Relaxed structures: CuSe

Biaxial strain was applied to CuSe in the (001) plane. Positive strain is tensile. The atoms and the rest of the lattice relaxed, so that the only stress is the imposed one.

CuSe (P4/nmm), +0.8% biaxial strain in the (001) plane, relaxed in PBE+D3(BJ) (VASP):
{"group": "P4/nmm", "origin": 2, "cell": {"a": 3.739, "c": 5.202}, "sites": [["Cu", "2a", 0.25, 0.75, 0], ["Se", "2c", 0.25, 0.25, 0.2973]]}

CuSe (P4/nmm), +1.6% biaxial strain in the (001) plane, relaxed in PBE+D3(BJ) (VASP):
{"group": "P4/nmm", "origin": 2, "cell": {"a": 3.768, "c": 5.164}, "sites": [["Cu", "2a", 0.25, 0.75, 0], ["Se", "2c", 0.25, 0.25, 0.2963]]}

CuSe (P4/nmm), +2.4% biaxial strain in the (001) plane, relaxed in PBE+D3(BJ) (VASP):
{"group": "P4/nmm", "origin": 2, "cell": {"a": 3.798, "c": 5.124}, "sites": [["Cu", "2a", 0.25, 0.75, 0], ["Se", "2c", 0.25, 0.25, 0.2954]]}

CuSe (P4/nmm), +2.4% biaxial strain in the (001) plane, other dimensions held, relaxed in PBE+D3(BJ) (VASP):
{"group": "P4/nmm", "origin": 2, "cell": {"a": 3.798, "c": 5.238}, "sites": [["Cu", "2a", 0.25, 0.75, 0], ["Se", "2c", 0.25, 0.25, 0.2903]]}
